Relaxed structures: Fe3Co4Ni5

One point defect at a time was put into Fe3Co4Ni5: Fe-on-Co antisite (next to 1 Co, 4 Fe and 7 Ni); Ni vacancy (site 1 of 3). The perfect cell has 24 atoms. Its lattice was held, and the atoms relaxed.

A neutral Fe-on-Co antisite (next to 1 Co, 4 Fe and 7 Ni) in Fe3Co4Ni5 (P2/m), 24-atom cell, spin-polarized, relaxed in PBEsol:
24
Lattice="4.932 -3.4773 -0.0373 4.932 3.4773 -0.0373 -2.522 0 7.4204" pbc="T T T"
Ni 4.927 -3.471 -0.038
Ni 4.927 -0.006 -0.038
Co 3.685 -1.739 1.217
Ni 6.142 -1.739 1.178
Fe 3.683 1.739 1.216
Ni 6.149 1.739 1.187
Ni 2.433 -0.006 2.438
Ni 7.365 0.006 2.401
Fe -0.022 0.015 2.489
Fe 4.91 -0.015 2.451
Co 3.671 -1.739 3.679
Co 1.216 1.739 3.679
Co 3.676 1.739 3.688
Co 6.13 1.739 3.652
Ni -0.018 0.002 4.944
Fe 2.444 -0.003 4.904
Ni 4.914 -0.002 4.907
Fe 7.376 0.003 4.866
Co 3.663 -1.739 6.132
Co 3.65 1.739 6.133
Ni 1.197 -1.739 6.159
Ni 1.193 1.739 6.159
Fe -0.07 -0.017 7.391
Fe 4.862 0.017 7.354

A neutral Fe-on-Co antisite (next to 1 Co, 4 Fe and 7 Ni) in Fe3Co4Ni5 (P2/m), 24-atom cell, spin-polarized, relaxed in r2SCAN:
24
Lattice="4.9646 -3.5434 -0.0386 4.9646 3.5434 -0.0386 -2.5403 0 7.4558" pbc="T T T"
Ni 4.952 -3.534 -0.036
Ni 4.952 -0.009 -0.036
Co 3.699 -1.772 1.219
Ni 6.175 -1.772 1.174
Fe 3.696 1.772 1.221
Ni 6.178 1.772 1.193
Ni 2.433 -0.011 2.438
Ni 7.398 0.011 2.399
Fe -0.027 0.029 2.505
Fe 4.938 -0.029 2.466
Co 3.7 -1.772 3.701
Co 1.23 1.772 3.697
Co 3.709 1.772 3.713
Co 6.171 1.772 3.664
Fe 2.473 -0.01 4.926
Ni 4.97 -0.005 4.936
Fe 7.437 0.01 4.888
Ni 0.006 0.005 4.975
Ni 1.207 -1.772 6.189
Co 3.691 -1.772 6.163
Ni 1.203 1.772 6.187
Co 3.677 1.772 6.157
Fe -0.082 -0.026 7.421
Fe 4.882 0.026 7.382

A neutral Ni vacancy (site 1 of 3) in Fe3Co4Ni5 (P2/m), 24-atom cell, spin-polarized, relaxed in PBEsol:
23
Lattice="4.932 -3.4773 -0.0373 4.932 3.4773 -0.0373 -2.522 0 7.4204" pbc="T T T"
Ni 4.925 0 -0.017
Fe 7.384 0 -0.009
Co 3.666 -1.754 1.246
Ni 6.144 -1.743 1.188
Ni 6.144 1.743 1.188
Co 3.666 1.754 1.246
Ni 2.426 0 2.436
Fe 4.944 0 2.438
Fe -0.071 0 2.476
Co 6.165 -1.72 3.631
Co 6.165 1.72 3.631
Co 3.665 -1.748 3.658
Co 3.665 1.748 3.658
Fe 7.385 0 4.83
Ni -0.004 0 4.925
Fe 2.447 0 4.914
Ni 4.91 0 4.904
Co 3.658 -1.741 6.129
Co 3.658 1.741 6.129
Ni 1.195 -1.745 6.165
Ni 1.195 1.745 6.165
Ni 7.333 0 7.343
Fe -0.057 0 7.398

A neutral Ni vacancy (site 1 of 3) in Fe3Co4Ni5 (P2/m), 24-atom cell, spin-polarized, relaxed in r2SCAN:
23
Lattice="4.9646 -3.5434 -0.0386 4.9646 3.5434 -0.0386 -2.5403 0 7.4558" pbc="T T T"
Ni 9.916 0 -0.069
Ni 4.961 0 -0.027
Fe 7.421 0 -0.028
Co 3.678 -1.792 1.246
Ni 6.172 -1.779 1.19
Co 3.678 1.792 1.246
Ni 6.172 1.779 1.19
Ni 2.423 0 2.434
Fe 4.954 0 2.448
Fe -0.055 0 2.493
Co 6.205 -1.751 3.649
Co 6.205 1.751 3.649
Co 3.686 -1.796 3.669
Co 3.686 1.796 3.669
Fe 2.477 0 4.932
Ni 4.963 0 4.929
Fe 7.44 0 4.873
Ni 0.013 0 4.967
Ni 1.207 -1.781 6.196
Co 3.689 -1.777 6.159
Ni 1.207 1.781 6.196
Co 3.689 1.777 6.159
Fe -0.058 0 7.429
